Relaxed structures: Na2ZnS2

In Na2ZnS2, a fraction x of the Zn atoms was replaced by Cd. Every composition used one cell of 10 atoms with 2 of these sites, and the atoms and the lattice relaxed.

Na2ZnS2 (Ibam), relaxed in PBEsol (VASP):
{"group": "Ibam", "cell": {"a": 6.355, "b": 11.115, "c": 5.837}, "sites": [["Na", "8j", 0.1536, 0.3581, 0.5], ["S", "8j", 0.2132, 0.112, 0.5], ["Zn", "4a", 0, 0, 0.25]]}
